Relaxed structures: TiNbO4

Biaxial strain was applied to TiNbO4 in the (001) plane. Positive strain is tensile. Indices refer to the conventional cell of the ordered crystal (Cmmm). On the tetragonal axes of the simpler crystal in which Ti and Nb aren't told apart, (001) is of the type {001}. The atoms and the rest of the lattice relaxed, so that the only stress is the imposed one.

TiNbO4 (Cmmm), +1% biaxial strain in the (001) plane, relaxed in PBEsol:
{"group": "Cmmm", "cell": {"a": 6.687, "b": 6.826, "c": 2.926}, "sites": [["Nb", "2d", 0, 0, 0.5], ["O", "4h", 0.1972, 0.5, 0.5], ["O", "4i", 0, 0.207, 0], ["Ti", "2b", 0, 0.5, 0]]}

TiNbO4 (Cmmm), +2% biaxial strain in the (001) plane, relaxed in PBEsol:
{"group": "Cmmm", "cell": {"a": 6.753, "b": 6.894, "c": 2.904}, "sites": [["Nb", "2d", 0, 0, 0.5], ["O", "4h", 0.1976, 0.5, 0.5], ["O", "4i", 0, 0.2073, 0], ["Ti", "2b", 0, 0.5, 0]]}

TiNbO4 (Cmmm), +3% biaxial strain in the (001) plane, relaxed in PBEsol:
{"group": "Cmmm", "cell": {"a": 6.82, "b": 6.962, "c": 2.884}, "sites": [["Nb", "2d", 0, 0, 0.5], ["O", "4h", 0.1978, 0.5, 0.5], ["O", "4i", 0, 0.2071, 0], ["Ti", "2b", 0, 0.5, 0]]}

TiNbO4 (Cmmm), +3% biaxial strain in the (001) plane, other dimensions held, relaxed in PBEsol:
{"group": "Cmmm", "cell": {"a": 6.82, "b": 6.962, "c": 2.952}, "sites": [["Nb", "2d", 0, 0, 0.5], ["O", "4h", 0.196, 0.5, 0.5], ["O", "4i", 0, 0.2034, 0], ["Ti", "2b", 0, 0.5, 0]]}
